Relaxed structures: Cu5ZnS4Te2

In Cu5ZnS4Te2, one Te atom in 6 (5-fold site) was replaced by Sb or Bi. All runs used one cell of 36 atoms, in which the atoms and the lattice relaxed.

Cu5ZnS4Te2 (P3m1), relaxed in PBE (GPAW):
{"group": "P3m1", "cell": {"a": 3.849, "c": 19.693}, "sites": [["Cu", "1a", 0, 0, 0.2786], ["Cu", "1a", 0, 0, 0.8979], ["Cu", "1b", "1/3", "2/3", 0.075], ["Cu", "1b", "1/3", "2/3", 0.3443], ["Cu", "1b", "1/3", "2/3", 0.7842], ["S", "1a", 0, 0, 0.7795], ["S", "1c", "2/3", "1/3", 0.0445], ["S", "1c", "2/3", "1/3", 0.6096], ["S", "1c", "2/3", "1/3", 0.9358], ["Te", "1b", "1/3", "2/3", 0.2089], ["Te", "1c", "2/3", "1/3", 0.4067], ["Zn", "1a", 0, 0, 0.6349]]}

Sb substituting for Te (5-fold site) in Cu5ZnS4Te2 (P3m1), 1 in 6, relaxed in PBE (GPAW):
{"group": "P31m", "cell": {"a": 6.655, "c": 19.561}, "sites": [["Cu", "1a", 0, 0, 0.0781], ["Cu", "1a", 0, 0, 0.3436], ["Cu", "1a", 0, 0, 0.7828], ["Cu", "2b", "1/3", "2/3", 0.0743], ["Cu", "2b", "1/3", "2/3", 0.3481], ["Cu", "2b", "1/3", "2/3", 0.783], ["Cu", "3c", 0, 0.3335, 0.8964], ["Cu", "3c", 0, 0.3343, 0.2823], ["S", "3c", 0, 0.3333, 0.7769], ["S", "3c", 0, 0.6666, 0.9346], ["S", "3c", 0, 0.6667, 0.6071], ["S", "3c", 0, 0.6678, 0.0441], ["Sb", "1a", 0, 0, 0.2094], ["Te", "2b", "1/3", "2/3", 0.2103], ["Te", "3c", 0, 0.6694, 0.4094], ["Zn", "3c", 0, 0.3333, 0.634]]}

Bi substituting for Te (5-fold site) in Cu5ZnS4Te2 (P3m1), 1 in 6, relaxed in PBE (GPAW):
{"group": "P31m", "cell": {"a": 6.661, "c": 19.642}, "sites": [["Bi", "1a", 0, 0, 0.2068], ["Cu", "1a", 0, 0, 0.0706], ["Cu", "1a", 0, 0, 0.3444], ["Cu", "1a", 0, 0, 0.7825], ["Cu", "2b", "1/3", "2/3", 0.0741], ["Cu", "2b", "1/3", "2/3", 0.3501], ["Cu", "2b", "1/3", "2/3", 0.7824], ["Cu", "3c", 0, 0.3325, 0.8957], ["Cu", "3c", 0, 0.3406, 0.2858], ["S", "3c", 0, 0.3333, 0.7768], ["S", "3c", 0, 0.6653, 0.9338], ["S", "3c", 0, 0.6659, 0.0429], ["S", "3c", 0, 0.6667, 0.6076], ["Te", "2b", "1/3", "2/3", 0.2111], ["Te", "3c", 0, 0.6701, 0.4101], ["Zn", "3c", 0, 0.3333, 0.634]]}
